Relaxed structures: FeCo

In FeCo, a fraction x of the Fe atoms was replaced by Al. Every composition used one cell of 6 atoms with 3 of these sites, and the atoms and the lattice relaxed.

AlFe2Co3 (P-3m1), spin-polarized, relaxed in PBEsol (VASP):
{"group": "P-3m1", "cell": {"a": 3.968, "c": 4.88}, "sites": [["Al", "1a", 0, 0, 0], ["Co", "1b", 0, 0, 0.5], ["Co", "2d", "1/3", "2/3", 0.8256], ["Fe", "2d", "1/3", "2/3", 0.3293]]}

Al2FeCo3 (P-3m1), spin-polarized, relaxed in PBEsol (VASP):
{"group": "P-3m1", "cell": {"a": 3.975, "c": 4.89}, "sites": [["Al", "2d", "1/3", "2/3", 0.83], ["Co", "1a", 0, 0, 0], ["Co", "2d", "1/3", "2/3", 0.3373], ["Fe", "1b", 0, 0, 0.5]]}
